Relaxed structures: Ga2TeS

Shear strain was applied to Ga2TeS between [1-100] and [0001]. The strain is the decrease of the right angle between them, in hundredths of a radian. Indices refer to the conventional cell of the ordered crystal (P-3m1). Only the atoms relaxed in the strained cells.

Ga2TeS (P-3m1), relaxed in r2SCAN+D3(BJ) (our DFT code):
{"group": "P-3m1", "cell": {"a": 3.841, "c": 16.152}, "sites": [["Ga", "2d", "1/3", "2/3", 0.1549], ["Ga", "2d", "1/3", "2/3", 0.3052], ["S", "2d", "1/3", "2/3", 0.9033], ["Te", "2d", "1/3", "2/3", 0.6107]]}

Ga2TeS (P-3m1), relaxed in rVV10 (our DFT code):
{"group": "P-3m1", "cell": {"a": 3.929, "c": 16.112}, "sites": [["Ga", "2d", "1/3", "2/3", 0.153], ["Ga", "2d", "1/3", "2/3", 0.3068], ["S", "2d", "1/3", "2/3", 0.906], ["Te", "2d", "1/3", "2/3", 0.6074]]}

Ga2TeS (P-3m1), relaxed in LDA (GPAW):
{"group": "P-3m1", "cell": {"a": 3.804, "c": 15.713}, "sites": [["Ga", "2d", "1/3", "2/3", 0.1543], ["Ga", "2d", "1/3", "2/3", 0.3078], ["S", "2d", "1/3", "2/3", 0.9069], ["Te", "2d", "1/3", "2/3", 0.6054]]}

Ga2TeS (P-3m1), relaxed in HSE06+D3 (VASP):
{"group": "P-3m1", "cell": {"a": 3.835, "c": 16.307}, "sites": [["Ga", "2d", "1/3", "2/3", 0.1563], ["Ga", "2d", "1/3", "2/3", 0.3063], ["S", "2d", "1/3", "2/3", 0.9014], ["Te", "2d", "1/3", "2/3", 0.6101]]}

Ga2TeS (P-3m1), +2.25% shear strain between [1-100] and [0001], relaxed in r2SCAN+D3(BJ) (our DFT code):
{"group": "C2/m", "cell": {"a": 6.654, "b": 3.841, "c": 16.149, "beta": 91.29}, "sites": [["Ga", "4i", 0.1623, 0.5, 0.1549], ["Ga", "4i", 0.1678, 0.5, 0.3052], ["S", "4i", 0.1742, 0.5, 0.9033], ["Te", "4i", 0.1611, 0.5, 0.6107]]}

Ga2TeS (P-3m1), +2.25% shear strain between [1-100] and [0001], relaxed in rVV10 (our DFT code):
{"group": "C2/m", "cell": {"a": 6.806, "b": 3.929, "c": 16.115, "beta": 91.29}, "sites": [["Ga", "4i", 0.163, 0.5, 0.1529], ["Ga", "4i", 0.1681, 0.5, 0.3068], ["S", "4i", 0.1734, 0.5, 0.9061], ["Te", "4i", 0.1609, 0.5, 0.6075]]}

Ga2TeS (P-3m1), +2.25% shear strain between [1-100] and [0001], relaxed in HSE06+D3 (VASP):
{"group": "C2/m", "cell": {"a": 6.647, "b": 3.837, "c": 16.35, "beta": 91.29}, "sites": [["Ga", "4i", 0.1614, 0.5, 0.1565], ["Ga", "4i", 0.168, 0.5, 0.3061], ["S", "4i", 0.1751, 0.5, 0.901], ["Te", "4i", 0.1609, 0.5, 0.6106]]}

Ga2TeS (P-3m1), +4.5% shear strain between [1-100] and [0001], relaxed in r2SCAN+D3(BJ) (our DFT code):
{"group": "C2/m", "cell": {"a": 6.655, "b": 3.841, "c": 16.152, "beta": 92.58}, "sites": [["Ga", "4i", 0.1483, 0.5, 0.1556], ["Ga", "4i", 0.1603, 0.5, 0.306], ["S", "4i", 0.1913, 0.5, 0.9025], ["Te", "4i", 0.1641, 0.5, 0.61]]}

Ga2TeS (P-3m1), +4.5% shear strain between [1-100] and [0001], relaxed in rVV10 (our DFT code):
{"group": "C2/m", "cell": {"a": 6.807, "b": 3.929, "c": 16.118, "beta": 92.58}, "sites": [["Ga", "4i", 0.1456, 0.5, 0.1538], ["Ga", "4i", 0.1572, 0.5, 0.3076], ["S", "4i", 0.1941, 0.5, 0.9051], ["Te", "4i", 0.1672, 0.5, 0.6066]]}

Ga2TeS (P-3m1), +4.5% shear strain between [1-100] and [0001], relaxed in HSE06+D3 (VASP):
{"group": "C2/m", "cell": {"a": 6.648, "b": 3.837, "c": 16.353, "beta": 92.58}, "sites": [["Ga", "4i", 0.1475, 0.5, 0.1569], ["Ga", "4i", 0.161, 0.5, 0.3066], ["S", "4i", 0.1922, 0.5, 0.9006], ["Te", "4i", 0.1633, 0.5, 0.61]]}

Ga2TeS (P-3m1), +6.75% shear strain between [1-100] and [0001], relaxed in r2SCAN+D3(BJ) (our DFT code):
{"group": "C2/m", "cell": {"a": 6.657, "b": 3.841, "c": 16.157, "beta": 93.87}, "sites": [["Ga", "4i", 0.116, 0.5, 0.1564], ["Ga", "4i", 0.1386, 0.5, 0.3069], ["S", "4i", 0.2274, 0.5, 0.9017], ["Te", "4i", 0.1809, 0.5, 0.6091]]}

Ga2TeS (P-3m1), +6.75% shear strain between [1-100] and [0001], relaxed in rVV10 (our DFT code):
{"group": "C2/m", "cell": {"a": 6.809, "b": 3.929, "c": 16.123, "beta": 93.87}, "sites": [["Ga", "4i", 0.1165, 0.5, 0.1542], ["Ga", "4i", 0.1389, 0.5, 0.3081], ["S", "4i", 0.2273, 0.5, 0.9048], ["Te", "4i", 0.1807, 0.5, 0.6062]]}

Ga2TeS (P-3m1), +6.75% shear strain between [1-100] and [0001], relaxed in LDA (GPAW):
{"group": "C2/m", "cell": {"a": 6.592, "b": 3.804, "c": 15.725, "beta": 93.87}, "sites": [["Ga", "4i", 0.1162, 0.5, 0.1559], ["Ga", "4i", 0.1387, 0.5, 0.3093], ["S", "4i", 0.2277, 0.5, 0.9053], ["Te", "4i", 0.1806, 0.5, 0.6038]]}

Ga2TeS (P-3m1), +6.75% shear strain between [1-100] and [0001], relaxed in HSE06+D3 (VASP):
{"group": "C2/m", "cell": {"a": 6.651, "b": 3.837, "c": 16.358, "beta": 93.87}, "sites": [["Ga", "4i", 0.1145, 0.5, 0.1576], ["Ga", "4i", 0.138, 0.5, 0.3074], ["S", "4i", 0.2288, 0.5, 0.9], ["Te", "4i", 0.1814, 0.5, 0.6092]]}
